Relaxed structures: VIr

Films of VIr with (101) faces were cut to different thicknesses. Each has the bulk's composition, and bare surfaces. The in-plane lattice was held at the bulk's, and all atoms relaxed.

The (101) surface of VIr (P4/mmm), 4.4 Å film, relaxed in r2SCAN:
4
Lattice="4.5526 0 0 0 2.7401 0 0 0 15.179" pbc="T T F"
V 3.234 0 6.42
Ir 0.958 1.37 6.664
Ir 3.234 1.37 8.515
V 0.958 0 8.759

The (101) surface of VIr (P4/mmm), 4.4 Å film, relaxed in PBEsol:
4
Lattice="4.5404 0 0 0 2.7209 0 0 0 15.179" pbc="T T F"
V 3.226 0 6.412
Ir 0.955 1.36 6.673
Ir 3.226 1.36 8.506
V 0.955 0 8.767

The (101) surface of VIr (P4/mmm), 8.7 Å film, relaxed in r2SCAN:
8
Lattice="4.5526 0 0 0 2.7401 0 0 0 19.5371" pbc="T T F"
V 3.566 0 6.397
Ir 1.275 1.37 6.686
Ir 3.482 1.37 8.535
V 1.219 0 8.842
V 4.251 0 10.695
Ir 1.988 1.37 11.002
Ir 4.194 1.37 12.851
V 1.903 0 13.14

The (101) surface of VIr (P4/mmm), 8.7 Å film, relaxed in PBEsol:
8
Lattice="4.5404 0 0 0 2.7209 0 0 0 19.5371" pbc="T T F"
V 3.61 0 6.408
Ir 1.324 1.36 6.694
Ir 3.484 1.36 8.546
V 1.225 0 8.836
V 4.23 0 10.701
Ir 1.971 1.36 10.991
Ir 4.131 1.36 12.843
V 1.845 0 13.129

The (101) surface of VIr (P4/mmm), 13.1 Å film, relaxed in r2SCAN:
12
Lattice="4.5526 0 0 0 2.7401 0 0 0 23.8951" pbc="T T F"
V 3.47 0 6.391
Ir 1.216 1.37 6.669
Ir 3.437 1.37 8.539
V 1.1 0 8.79
Ir 1.874 1.37 10.846
V 4.091 0 10.882
V 2.656 0 13.013
Ir 0.32 1.37 13.049
V 1.094 0 15.106
Ir 3.31 1.37 15.356
Ir 0.978 1.37 17.226
V 3.277 0 17.504

The (101) surface of VIr (P4/mmm), 13.1 Å film, relaxed in PBEsol:
12
Lattice="4.5404 0 0 0 2.7209 0 0 0 23.8951" pbc="T T F"
V 3.491 0 6.416
Ir 1.238 1.36 6.693
Ir 3.425 1.36 8.564
V 1.094 0 8.806
V 4.084 0 10.879
Ir 1.873 1.36 10.857
V 2.645 0 13.016
Ir 0.316 1.36 13.038
V 1.095 0 15.089
Ir 3.304 1.36 15.331
Ir 0.95 1.36 17.202
V 3.238 0 17.479

The (101) surface of VIr (P4/mmm), 17.4 Å film, relaxed in r2SCAN:
16
Lattice="4.5526 0 0 0 2.7401 0 0 0 28.2531" pbc="T T F"
V 3.57 0 6.404
Ir 1.312 1.37 6.68
Ir 3.583 1.37 8.536
V 1.238 0 8.815
Ir 2.075 1.37 10.846
V 4.349 0 10.891
V 2.876 0 12.888
Ir 0.558 1.37 13.164
Ir 2.913 1.37 15.089
V 0.595 0 15.365
V 3.675 0 17.362
Ir 1.397 1.37 17.407
V 2.233 0 19.438
Ir 4.441 1.37 19.717
Ir 2.159 1.37 21.574
V 4.455 0 21.85

The (101) surface of VIr (P4/mmm), 17.4 Å film, relaxed in PBEsol:
16
Lattice="4.5404 0 0 0 2.7209 0 0 0 28.2531" pbc="T T F"
V 3.569 0 6.435
Ir 1.313 1.36 6.711
Ir 3.573 1.36 8.57
V 1.236 0 8.838
V 4.34 0 10.903
Ir 2.071 1.36 10.864
V 2.875 0 12.896
Ir 0.561 1.36 13.162
Ir 2.901 1.36 15.091
V 0.588 0 15.357
V 3.663 0 17.35
Ir 1.391 1.36 17.389
V 2.226 0 19.415
Ir 4.429 1.36 19.683
Ir 2.149 1.36 21.542
V 4.434 0 21.818
